Relaxed structures: InBSb2

Biaxial strain was applied to InBSb2 in the (001) plane. Positive strain is tensile. Indices refer to the conventional cell of the ordered crystal (P-4m2). The atoms and the rest of the lattice relaxed, so that the only stress is the imposed one.

InBSb2 (P-4m2), -2% biaxial strain in the (001) plane, relaxed in PBE:
{"group": "P-4m2", "cell": {"a": 4.028, "c": 6.369}, "sites": [["B", "1a", 0, 0, 0], ["In", "1c", 0.5, 0.5, 0.5], ["Sb", "2g", 0, 0.5, 0.1965]]}

InBSb2 (P-4m2), -1% biaxial strain in the (001) plane, relaxed in PBE:
{"group": "P-4m2", "cell": {"a": 4.069, "c": 6.317}, "sites": [["B", "1a", 0, 0, 0], ["In", "1c", 0.5, 0.5, 0.5], ["Sb", "2g", 0, 0.5, 0.1969]]}

InBSb2 (P-4m2), +1% biaxial strain in the (001) plane, relaxed in PBE:
{"group": "P-4m2", "cell": {"a": 4.151, "c": 6.215}, "sites": [["B", "1a", 0, 0, 0], ["In", "1c", 0.5, 0.5, 0.5], ["Sb", "2g", 0, 0.5, 0.1978]]}

InBSb2 (P-4m2), +2% biaxial strain in the (001) plane, relaxed in PBE:
{"group": "P-4m2", "cell": {"a": 4.192, "c": 6.164}, "sites": [["B", "1a", 0, 0, 0], ["In", "1c", 0.5, 0.5, 0.5], ["Sb", "2g", 0, 0.5, 0.1982]]}

InBSb2 (P-4m2), +2% biaxial strain in the (001) plane, other dimensions held, relaxed in PBE:
{"group": "P-4m2", "cell": {"a": 4.192, "c": 6.267}, "sites": [["B", "1a", 0, 0, 0], ["In", "1c", 0.5, 0.5, 0.5], ["Sb", "2g", 0, 0.5, 0.1982]]}
